Relaxed structures: PtAgF6

One point defect at a time was put into PtAgF6: Ag vacancy; Pt vacancy. The perfect cell has 48 atoms. Its lattice was held, and the atoms relaxed.

PtAgF6 (P-31c), relaxed in r2SCAN+SOC:
{"group": "P-31c", "cell": {"a": 5.079, "c": 9.877}, "sites": [["Ag", "2c", "1/3", "2/3", 0.25], ["F", "12i", 0.0271, 0.3192, 0.6139], ["Pt", "2b", 0, 0, 0]]}

A neutral Ag vacancy in PtAgF6 (P-31c), 48-atom cell, relaxed in r2SCAN:
{"group": "R32", "cell": {"a": 8.761, "c": 29.402}, "sites": [["Ag", "6c", 0, 0, 0.1652], ["Ag", "9d", 0, 0.3274, 0], ["F", "18f", 0.0825, 0.8727, 0.0455], ["F", "18f", 0.0837, 0.5615, 0.2126], ["F", "18f", 0.0867, 0.8611, 0.3775], ["F", "18f", 0.0877, 0.5412, 0.5457], ["F", "18f", 0.0998, 0.8821, 0.7098], ["F", "18f", 0.1022, 0.5586, 0.8806], ["Pt", "18f", 0.001, 0.6585, 0.4161]]}

A neutral Ag vacancy in PtAgF6 (P-31c), 48-atom cell, relaxed in PBEsol:
{"group": "R32", "cell": {"a": 8.823, "c": 29.384}, "sites": [["Ag", "6c", 0, 0, 0.335], ["Ag", "9e", 0, 0.3276, 0.5], ["F", "18f", 0.0827, 0.5623, 0.7128], ["F", "18f", 0.0828, 0.8704, 0.5449], ["F", "18f", 0.0892, 0.8608, 0.8778], ["F", "18f", 0.0899, 0.5428, 0.0463], ["F", "18f", 0.0997, 0.881, 0.2101], ["F", "18f", 0.1034, 0.5623, 0.3803], ["Pt", "18f", 0.001, 0.658, 0.916]]}

A neutral Ag vacancy in PtAgF6 (P-31c), 48-atom cell, relaxed in r2SCAN+SOC:
{"group": "R32", "cell": {"a": 8.798, "c": 29.632}, "sites": [["Ag", "6c", 0, 0, 0.3348], ["Ag", "9e", 0, 0.328, 0.5], ["F", "18f", 0.0836, 0.8709, 0.5459], ["F", "18f", 0.0841, 0.5612, 0.7126], ["F", "18f", 0.0869, 0.5439, 0.0458], ["F", "18f", 0.0875, 0.8619, 0.8779], ["F", "18f", 0.0967, 0.878, 0.2105], ["F", "18f", 0.1007, 0.5585, 0.3806], ["Pt", "18f", 0.0013, 0.6606, 0.9163]]}

A neutral Pt vacancy in PtAgF6 (P-31c), 48-atom cell, relaxed in r2SCAN:
{"group": "R-3", "cell": {"a": 8.761, "c": 29.402}, "sites": [["Ag", "18f", 0.0048, 0.3458, 0.7503], ["F", "18f", 0.0887, 0.8843, 0.7986], ["F", "18f", 0.0903, 0.8779, 0.1266], ["F", "18f", 0.0911, 0.2064, 0.46], ["F", "18f", 0.0934, 0.2016, 0.6352], ["F", "18f", 0.0975, 0.2095, 0.2877], ["F", "18f", 0.1017, 0.5612, 0.6202], ["Pt", "3b", 0, 0, 0.5], ["Pt", "6c", 0, 0, 0.1636], ["Pt", "6c", 0, 0, 0.3259]]}

A neutral Pt vacancy in PtAgF6 (P-31c), 48-atom cell, relaxed in PBEsol:
{"group": "R-3", "cell": {"a": 8.823, "c": 29.384}, "sites": [["Ag", "18f", 0.0024, 0.6585, 0.7507], ["F", "18f", 0.09, 0.2028, 0.7994], ["F", "18f", 0.0908, 0.2111, 0.1262], ["F", "18f", 0.0913, 0.8856, 0.4602], ["F", "18f", 0.0942, 0.8941, 0.6358], ["F", "18f", 0.0959, 0.8883, 0.2873], ["F", "18f", 0.0968, 0.5366, 0.6201], ["Pt", "3b", 0, 0, 0.5], ["Pt", "6c", 0, 0, 0.1628], ["Pt", "6c", 0, 0, 0.3253]]}

A neutral Pt vacancy in PtAgF6 (P-31c), 48-atom cell, relaxed in r2SCAN+SOC:
{"group": "R-3", "cell": {"a": 8.798, "c": 29.632}, "sites": [["Ag", "18f", 0.0049, 0.6584, 0.7505], ["F", "18f", 0.0896, 0.8845, 0.4601], ["F", "18f", 0.09, 0.2037, 0.7984], ["F", "18f", 0.0913, 0.2114, 0.1274], ["F", "18f", 0.0954, 0.8945, 0.6354], ["F", "18f", 0.0987, 0.8904, 0.2879], ["F", "18f", 0.1005, 0.541, 0.6194], ["Pt", "3b", 0, 0, 0.5], ["Pt", "6c", 0, 0, 0.164], ["Pt", "6c", 0, 0, 0.3259]]}
